ZrNbSi4 (P2/c)

This crystal was modelled from ZrTiSi4 (P2/c; itself made from TiSi2 by substitution) by replacing Ti by Nb.

VASP relaxed the cell in PBEsol, with PBE PAW potentials (Si, Zr_sv, Nb_sv), a 500 eV cutoff, Gaussian smearing of 0.1 eV. A copy was also relaxed with the machine-learned potential SevenNet-0.

Computing times, on virtual CPUs of a shared Intel Xeon server
Method | k-points | One run
PBEsol (VASP) | 7×3×7 | 3.8 min on 1 CPU
SevenNet-0 | n/a | under 1 s on 1 CPU
One run is the wall time to compute the 12-atom cell from scratch, at fixed geometry with those k-points, plus any analysis of its bands, orbitals and charges, which differs between methods.

The density of states is a broadened average over interpolated bands, and can be 20% or more from the value at the Fermi level itself.

Monoclinic, P2/c (No. 13), with a = 4.897 Å, b = 8.751 Å, c = 4.901 Å, β = 119.4°
Si 4g (0.341, 0.121, 0.405), 4g (0.155, 0.371, 0.095)
Nb 2e (0, 0.123, 3/4)
Zr 2f (1/2, 0.627, 1/4)

At 0 K, SevenNet-0 finds no imaginary vibration in a supercell of 48 atoms.

Property | Method and value
Formation energy (eV/atom) | PBEsol gives −0.652, SevenNet-0 gives −0.555
Volume per atom (Å³) | PBEsol gives 15.25, SevenNet-0 gives 15.74
Bulk modulus (GPa) | SevenNet-0 gives 138
Density of states within 0.4 eV of E_F (states/eV per atom) | PBEsol gives 0.28

It has no band gap in PBEsol, and the states at the Fermi level are mainly Nb d and Zr d.